Relaxed structures: MgCd4O5

Shear strain was applied to MgCd4O5 between [11-20] and [0001]. The strain is the decrease of the right angle between them, in hundredths of a radian. Indices refer to the conventional cell of the ordered crystal (P63mc). Only the atoms relaxed in the strained cells.

MgCd4O5 (P63mc), +1.2% shear strain between [11-20] and [0001], relaxed in PBEsol (Quantum ESPRESSO):
{"group": "Cc", "cell": {"a": 3.53, "b": 6.114, "c": 28.554, "beta": 90.69}, "sites": [["Cd", "4a", 0.1648, 0.1667, 0.1292], ["Cd", "4a", 0.1675, 0.1667, 0.5255], ["Cd", "4a", 0.1695, 0.1667, 0.922], ["Cd", "4a", 0.1717, 0.1667, 0.3185], ["Mg", "4a", 0.1661, 0.1667, 0.7233], ["O", "4a", 0.162, 0.1667, 0.6024], ["O", "4a", 0.1646, 0.1666, 0.9988], ["O", "4a", 0.1647, 0.1667, 0.2065], ["O", "4a", 0.1666, 0.1666, 0.3953], ["O", "4a", 0.1689, 0.1667, 0.7918]]}

MgCd4O5 (P63mc), +2.4% shear strain between [11-20] and [0001], relaxed in PBEsol (Quantum ESPRESSO):
{"group": "Cc", "cell": {"a": 3.53, "b": 6.114, "c": 28.556, "beta": 91.38}, "sites": [["Cd", "4a", 0.1629, 0.1667, 0.1292], ["Cd", "4a", 0.1683, 0.1668, 0.5255], ["Cd", "4a", 0.1724, 0.1668, 0.922], ["Cd", "4a", 0.1768, 0.1668, 0.3185], ["Mg", "4a", 0.1656, 0.1666, 0.7233], ["O", "4a", 0.1574, 0.1666, 0.6023], ["O", "4a", 0.1625, 0.1665, 0.9988], ["O", "4a", 0.1628, 0.1667, 0.2065], ["O", "4a", 0.1666, 0.1665, 0.3953], ["O", "4a", 0.1712, 0.1666, 0.7918]]}

MgCd4O5 (P63mc), +3.6% shear strain between [11-20] and [0001], relaxed in PBEsol (Quantum ESPRESSO):
{"group": "Cc", "cell": {"a": 3.53, "b": 6.114, "c": 28.558, "beta": 92.06}, "sites": [["Cd", "4a", 0.1611, 0.1667, 0.1292], ["Cd", "4a", 0.1691, 0.1671, 0.5255], ["Cd", "4a", 0.1752, 0.167, 0.9221], ["Cd", "4a", 0.1819, 0.1669, 0.3185], ["Mg", "4a", 0.1652, 0.1665, 0.7233], ["O", "4a", 0.1528, 0.1666, 0.6023], ["O", "4a", 0.1603, 0.1663, 0.9988], ["O", "4a", 0.161, 0.1668, 0.2065], ["O", "4a", 0.1666, 0.1664, 0.3953], ["O", "4a", 0.1735, 0.1665, 0.7918]]}
